Relaxed structures: InGaSb2

In InGaSb2, one Ga atom in 8 (6-fold site) was replaced by Al, Zn or Pb. All runs used one cell of 32 atoms, in which the atoms and the lattice relaxed.

InGaSb2 (Cm), relaxed in r2SCAN:
{"group": "Cm", "cell": {"a": 6.568, "b": 5.559, "c": 11.2, "beta": 91.37}, "sites": [["Ga", "2a", 0.1906, 0, 0.6719], ["Ga", "2a", 0.4517, 0.5, 0.4571], ["In", "2a", 0.1632, 0.5, 0.1827], ["In", "2a", 0.4193, 0, 0.912], ["Sb", "2a", 0.002, 0, 0.0087], ["Sb", "2a", 0.0185, 0.5, 0.5037], ["Sb", "2a", 0.2331, 0, 0.2672], ["Sb", "2a", 0.2716, 0.5, 0.7467]]}

InGaSb2 (Cm), relaxed in PBEsol:
{"group": "Cm", "cell": {"a": 6.555, "b": 5.45, "c": 11.099, "beta": 92.35}, "sites": [["Ga", "2a", 0.1807, 0, 0.6658], ["Ga", "2a", 0.4325, 0.5, 0.4425], ["In", "2a", 0.1637, 0.5, 0.1781], ["In", "2a", 0.4191, 0, 0.9088], ["Sb", "2a", 0.0128, 0, 0.0153], ["Sb", "2a", 0.0172, 0.5, 0.5116], ["Sb", "2a", 0.245, 0, 0.2748], ["Sb", "2a", 0.2791, 0.5, 0.7531]]}

Al substituting for Ga (6-fold site) in InGaSb2 (Cm), 1 in 8, relaxed in r2SCAN:
32
Lattice="6.5679 -5.5567 0.0866 -6.5679 -5.5567 -0.0866 -0.1443 5.5567 -11.2033" pbc="T T T"
Sb -0.158 -5.557 -11.084
Sb -3.448 -2.801 -11.139
Sb 3.119 -2.756 -11.053
Sb -0.154 0 -11.123
In -1.194 -2.76 -9.169
In -4.481 0 -9.197
In -1.194 2.76 -9.169
In 2.083 0 -9.135
Sb -1.636 -5.557 -8.256
Sb -4.926 -2.786 -8.275
Sb 1.641 -2.771 -8.188
Sb -1.656 0 -8.198
Ga 0.269 -5.557 -6.145
Ga -3.047 -2.782 -6.137
Ga 3.521 -2.774 -6.05
Ga 0.24 0 -6.053
Sb 3.098 -5.557 -5.518
Sb -0.2 -2.788 -5.547
Sb 6.367 -2.768 -5.46
Sb 3.132 0 -5.497
Al -1.259 -5.557 -3.751
Ga -4.575 -2.767 -3.739
Ga 1.993 -2.789 -3.652
Ga -1.31 0 -3.654
Sb -1.822 -2.882 -2.856
Sb 1.429 -5.557 -2.826
Sb 4.746 -2.675 -2.769
Sb 1.471 0 -2.815
In 0.517 -8.355 -0.984
In -2.792 -5.557 -0.976
In 3.821 -5.557 -0.972
In 0.517 -2.759 -0.984

Al substituting for Ga (6-fold site) in InGaSb2 (Cm), 1 in 8, relaxed in PBEsol:
32
Lattice="6.5574 -5.4441 0.1406 -6.5574 -5.4441 -0.1406 -0.2375 5.4441 -11.0999" pbc="T T T"
Sb -0.315 -5.444 -10.917
Sb 2.953 -2.704 -10.852
Sb -0.322 0 -10.933
Sb 2.953 2.704 -10.852
In -1.272 -2.71 -9.151
In -4.549 0 -9.208
In -1.272 2.71 -9.151
In 2.008 0 -9.084
Sb -1.783 -5.444 -8.091
Sb -5.071 -2.724 -8.148
Sb -1.797 0 -8.066
Sb 1.486 -2.72 -8.008
Ga -2.969 -2.724 -6.263
Ga 0.321 -5.444 -6.209
Ga 0.335 0 -6.194
Ga 3.589 -2.72 -6.123
Sb -3.47 -5.444 -5.473
Sb -0.24 -2.727 -5.408
Sb 3.044 -5.444 -5.346
Sb 6.318 -2.717 -5.268
Al -1.233 -5.444 -3.764
Ga -4.536 -2.712 -3.813
Ga 2.022 -2.732 -3.672
Ga -1.264 0 -3.725
Sb -1.891 -2.796 -2.774
Sb 1.369 -5.444 -2.712
Sb 1.395 0 -2.707
Sb 4.667 -2.648 -2.634
In 0.511 -8.18 -1.007
In -2.788 -5.444 -1.04
In 3.808 -5.444 -0.959
In 0.511 -2.708 -1.007

Zn substituting for Ga (6-fold site) in InGaSb2 (Cm), 1 in 8, relaxed in r2SCAN:
32
Lattice="6.5589 -5.5624 0.0916 -6.5589 -5.5624 -0.0916 -0.1537 5.5624 -11.1579" pbc="T T T"
Sb -0.182 -5.562 -11.075
Sb -3.448 -2.787 -11.108
Sb -0.16 0 -11.056
Sb 3.111 -2.775 -11.017
In -4.465 0 -9.228
In -1.2 -2.78 -9.126
In -1.2 2.78 -9.126
In 2.058 0 -9.042
Sb -1.649 -5.562 -8.207
Sb -4.917 -2.767 -8.245
Sb 1.642 -2.796 -8.153
Sb -1.642 0 -8.193
Ga 0.226 -5.562 -6.051
Ga -3.056 -2.78 -6.094
Ga 0.299 0 -6.078
Ga 3.503 -2.782 -6.002
Sb -3.399 -5.562 -5.546
Sb 3.089 -5.562 -5.491
Sb -0.2 -2.775 -5.521
Sb 6.359 -2.787 -5.43
Zn -1.287 -5.562 -3.675
Ga -4.579 -2.775 -3.714
Ga -1.315 0 -3.664
Ga 1.98 -2.788 -3.623
Sb -1.82 -2.821 -2.851
Sb 1.409 -5.562 -2.839
Sb 4.739 -2.742 -2.759
Sb 1.452 0 -2.815
In -2.741 -5.562 -1.062
In 0.512 -8.347 -0.973
In 0.512 -2.778 -0.973
In 3.759 -5.562 -0.949

Zn substituting for Ga (6-fold site) in InGaSb2 (Cm), 1 in 8, relaxed in PBEsol:
32
Lattice="6.5283 -5.4848 0.1365 -6.5283 -5.4848 -0.1365 -0.231 5.4848 -11.0307" pbc="T T T"
Sb -3.55 -2.748 -10.965
Sb -0.283 0 -10.885
Sb 2.978 -2.737 -10.829
Sb 6.224 0 -10.769
In -4.524 0 -9.163
In -1.27 -2.74 -9.056
In -1.27 2.74 -9.056
In 1.992 0 -8.97
Sb -1.738 -5.485 -8.066
Sb -5.004 -2.731 -8.136
Sb -1.738 0 -8.052
Sb 1.525 -2.754 -7.999
Ga -2.986 -2.743 -6.161
Ga 0.348 0 -6.109
Ga 0.255 -5.485 -6.049
Ga 3.542 -2.742 -6.024
Sb -3.405 -5.485 -5.449
Sb 3.043 -5.485 -5.358
Sb -0.217 -2.731 -5.418
Sb 6.311 -2.753 -5.282
Zn -1.284 -5.485 -3.66
Ga -4.541 -2.735 -3.748
Ga -1.299 0 -3.669
Ga 1.987 -2.75 -3.612
Sb 1.338 -5.485 -2.75
Sb -1.86 -2.783 -2.796
Sb 4.669 -2.702 -2.66
Sb 1.39 0 -2.728
In -2.751 -5.485 -1.076
In 0.496 -8.231 -0.976
In 0.496 -2.739 -0.976
In 3.726 -5.485 -0.937

Pb substituting for Ga (6-fold site) in InGaSb2 (Cm), 1 in 8, relaxed in r2SCAN:
32
Lattice="6.5921 -5.6446 0.1055 -6.5921 -5.6446 -0.1055 -0.177 5.6446 -11.2057" pbc="T T T"
Sb -3.46 -2.822 -11.158
Sb -0.133 -5.645 -11.122
Sb 3.132 -2.823 -11.052
Sb -0.193 0 -11.136
In -1.219 -2.836 -9.152
In -1.219 2.836 -9.152
In -4.598 0 -9.078
In 2.016 0 -9.119
Sb -1.701 -5.645 -8.307
Sb -4.949 -2.839 -8.306
Sb -1.653 0 -8.33
Sb 1.643 -2.806 -8.201
Ga 0.323 -5.645 -6.292
Ga -3.117 -2.824 -6.069
Ga 0.11 0 -6.111
Ga 3.475 -2.821 -5.964
Sb 2.923 0 -5.662
Sb -0.238 -2.86 -5.603
Sb 3.121 -5.645 -5.514
Sb 6.354 -2.784 -5.498
Ga -4.616 -2.833 -3.755
Ga -1.193 0 -3.77
Pb -1.332 -5.645 -3.644
Ga 1.976 -2.811 -3.649
Sb 1.672 -5.645 -2.825
Sb -1.835 -2.595 -2.822
Sb 1.535 0 -2.848
Sb 4.757 -3.05 -2.717
In 0.535 -8.453 -0.977
In 0.535 -2.836 -0.977
In -2.891 -5.645 -0.817
In 3.82 -5.645 -0.765

Pb substituting for Ga (6-fold site) in InGaSb2 (Cm), 1 in 8, relaxed in PBEsol:
32
Lattice="6.5809 -5.5153 0.1429 -6.5809 -5.5153 -0.1429 -0.2416 5.5153 -11.1248" pbc="T T T"
Sb -0.253 -5.515 -10.991
Sb -3.597 -2.744 -11.033
Sb -0.304 0 -10.984
Sb 2.984 -2.772 -10.89
In -1.269 -2.777 -9.161
In -4.601 0 -9.161
In -1.269 2.777 -9.161
In 1.966 0 -9.069
Sb -5.063 -2.767 -8.185
Sb -1.766 0 -8.186
Sb -1.813 -5.515 -8.148
Sb 1.518 -2.748 -8.042
Ga 0.402 -5.515 -6.362
Ga -3.005 -2.752 -6.205
Ga 3.576 -2.763 -6.062
Ga 0.144 0 -6.143
Sb -0.229 -2.794 -5.487
Sb 2.888 0 -5.535
Sb 3.105 -5.515 -5.383
Sb 6.352 -2.722 -5.344
Ga -4.573 -2.782 -3.819
Ga -1.209 0 -3.769
Pb -1.305 -5.515 -3.698
Ga 2.008 -2.733 -3.676
Sb 1.599 -5.515 -2.697
Sb -1.919 -2.55 -2.744
Sb 1.436 0 -2.733
Sb 4.662 -2.965 -2.601
In 0.521 -8.247 -1.016
In 0.521 -2.784 -1.016
In -2.852 -5.515 -0.921
In 3.82 -5.515 -0.757
